Relaxed structures: In2GaAlN4

One point defect at a time was put into strained In2GaAlN4: In-on-Al antisite; In vacancy (site 1 of 2). The perfect cell has 32 atoms. Its lattice was held, and the atoms relaxed.

In2GaAlN4 (I-4), under +1.5% of biaxial strain in the (001) plane, relaxed in PBEsol (VASP):
{"group": "I-4", "cell": {"a": 4.803, "c": 9.099}, "sites": [["Al", "2c", 0, 0.5, 0.25], ["Ga", "2a", 0, 0, 0], ["In", "2b", 0, 0, 0.5], ["In", "2d", 0, 0.5, 0.75], ["N", "8g", 0.2087, 0.255, 0.1276]]}

A neutral In-on-Al antisite in In2GaAlN4 (I-4), under +1.5% of biaxial strain in the (001) plane, 32-atom cell, relaxed in PBEsol (VASP):
{"group": "I-4", "cell": {"a": 6.792, "c": 18.199}, "sites": [["Al", "2a", 0, 0, 0], ["Al", "2b", 0, 0, 0.5], ["Al", "2c", 0, 0.5, 0.25], ["Ga", "8g", 0.2453, 0.7458, 0.1224], ["In", "2d", 0, 0.5, 0.75], ["In", "4e", 0, 0, 0.2507], ["In", "4f", 0, 0.5, 0.5046], ["In", "8g", 0.2437, 0.7445, 0.3778], ["N", "8g", 0.0167, 0.2509, 0.8192], ["N", "8g", 0.0179, 0.7765, 0.5621], ["N", "8g", 0.0187, 0.7678, 0.0576], ["N", "8g", 0.0192, 0.274, 0.3113]]}

A neutral In vacancy (site 1 of 2) in In2GaAlN4 (I-4), under +1.5% of biaxial strain in the (001) plane, 32-atom cell, spin-polarized, relaxed in PBEsol (VASP):
{"group": "I-4", "cell": {"a": 6.792, "c": 18.199}, "sites": [["Al", "4e", 0, 0, 0.2568], ["Al", "4f", 0, 0.5, 0.5025], ["Ga", "8g", 0.2419, 0.2525, 0.123], ["In", "2a", 0, 0, 0], ["In", "2b", 0, 0, 0.5], ["In", "2c", 0, 0.5, 0.25], ["In", "8g", 0.2466, 0.2499, 0.8749], ["N", "8g", 0.0139, 0.2767, 0.0582], ["N", "8g", 0.0178, 0.7692, 0.3132], ["N", "8g", 0.0199, 0.2721, 0.5629], ["N", "8g", 0.0201, 0.8195, 0.8195]]}
